Relaxed structures: Ga4BNP4

In Ga4BNP4, every Ga atom was replaced by Al or In. Each began in the structure of Ga4BNP4, and the atoms and the lattice relaxed within its symmetry.

Ga4BNP4 (R3m), relaxed in HSE06:
{"group": "R3m", "cell": {"a": 3.601, "c": 44.566}, "sites": [["B", "3a", 0, 0, 0.9977], ["Ga", "3a", 0, 0, 0.2087], ["Ga", "3a", 0, 0, 0.3958], ["Ga", "3a", 0, 0, 0.598], ["Ga", "3a", 0, 0, 0.8021], ["N", "3a", 0, 0, 0.2525], ["P", "3a", 0, 0, 0.0417], ["P", "3a", 0, 0, 0.448], ["P", "3a", 0, 0, 0.651], ["P", "3a", 0, 0, 0.8544]]}

Ga4BNP4 (R3m), relaxed in HISS:
{"group": "R3m", "cell": {"a": 3.579, "c": 44.297}, "sites": [["B", "3a", 0, 0, 0.9977], ["Ga", "3a", 0, 0, 0.2087], ["Ga", "3a", 0, 0, 0.3958], ["Ga", "3a", 0, 0, 0.598], ["Ga", "3a", 0, 0, 0.8021], ["N", "3a", 0, 0, 0.2524], ["P", "3a", 0, 0, 0.0419], ["P", "3a", 0, 0, 0.4481], ["P", "3a", 0, 0, 0.6509], ["P", "3a", 0, 0, 0.8544]]}

Al4BNP4 (R3m), relaxed in HSE06:
{"group": "R3m", "cell": {"a": 3.573, "c": 44.714}, "sites": [["Al", "3a", 0, 0, 0.1972], ["Al", "3a", 0, 0, 0.4028], ["Al", "3a", 0, 0, 0.6043], ["Al", "3a", 0, 0, 0.7896], ["B", "3a", 0, 0, 0.0031], ["N", "3a", 0, 0, 0.7474], ["P", "3a", 0, 0, 0.1447], ["P", "3a", 0, 0, 0.35], ["P", "3a", 0, 0, 0.5519], ["P", "3a", 0, 0, 0.959]]}

Al4BNP4 (R3m), relaxed in HISS:
{"group": "R3m", "cell": {"a": 3.56, "c": 44.565}, "sites": [["Al", "3a", 0, 0, 0.1972], ["Al", "3a", 0, 0, 0.4027], ["Al", "3a", 0, 0, 0.6043], ["Al", "3a", 0, 0, 0.7897], ["B", "3a", 0, 0, 0.0031], ["N", "3a", 0, 0, 0.7476], ["P", "3a", 0, 0, 0.1447], ["P", "3a", 0, 0, 0.35], ["P", "3a", 0, 0, 0.5518], ["P", "3a", 0, 0, 0.9589]]}

In4BNP4 (R3m), relaxed in HSE06:
{"group": "R3m", "cell": {"a": 3.851, "c": 48.148}, "sites": [["B", "3a", 0, 0, 0.0013], ["In", "3a", 0, 0, 0.1983], ["In", "3a", 0, 0, 0.4001], ["In", "3a", 0, 0, 0.6057], ["In", "3a", 0, 0, 0.7907], ["N", "3a", 0, 0, 0.746], ["P", "3a", 0, 0, 0.1462], ["P", "3a", 0, 0, 0.3469], ["P", "3a", 0, 0, 0.5537], ["P", "3a", 0, 0, 0.961]]}

In4BNP4 (R3m), relaxed in HISS:
{"group": "R3m", "cell": {"a": 3.827, "c": 47.85}, "sites": [["B", "3a", 0, 0, 0.9987], ["In", "3a", 0, 0, 0.2092], ["In", "3a", 0, 0, 0.3943], ["In", "3a", 0, 0, 0.5999], ["In", "3a", 0, 0, 0.8017], ["N", "3a", 0, 0, 0.2539], ["P", "3a", 0, 0, 0.0392], ["P", "3a", 0, 0, 0.4464], ["P", "3a", 0, 0, 0.6529], ["P", "3a", 0, 0, 0.8538]]}

In4BNP4 (R3m), held on the lattice of Ga4BNP4, relaxed in HSE06:
{"group": "R3m", "cell": {"a": 3.601, "c": 44.563}, "sites": [["B", "3a", 0, 0, 0.0039], ["In", "3a", 0, 0, 0.1977], ["In", "3a", 0, 0, 0.3999], ["In", "3a", 0, 0, 0.6059], ["In", "3a", 0, 0, 0.7895], ["N", "3a", 0, 0, 0.7437], ["P", "3a", 0, 0, 0.146], ["P", "3a", 0, 0, 0.3468], ["P", "3a", 0, 0, 0.5542], ["P", "3a", 0, 0, 0.9624]]}

In4BNP4 (R3m), held on the lattice of Ga4BNP4, relaxed in HISS:
{"group": "R3m", "cell": {"a": 3.579, "c": 44.295}, "sites": [["B", "3a", 0, 0, 0.9962], ["In", "3a", 0, 0, 0.2104], ["In", "3a", 0, 0, 0.3942], ["In", "3a", 0, 0, 0.6002], ["In", "3a", 0, 0, 0.8022], ["N", "3a", 0, 0, 0.256], ["P", "3a", 0, 0, 0.0378], ["P", "3a", 0, 0, 0.4459], ["P", "3a", 0, 0, 0.6532], ["P", "3a", 0, 0, 0.854]]}
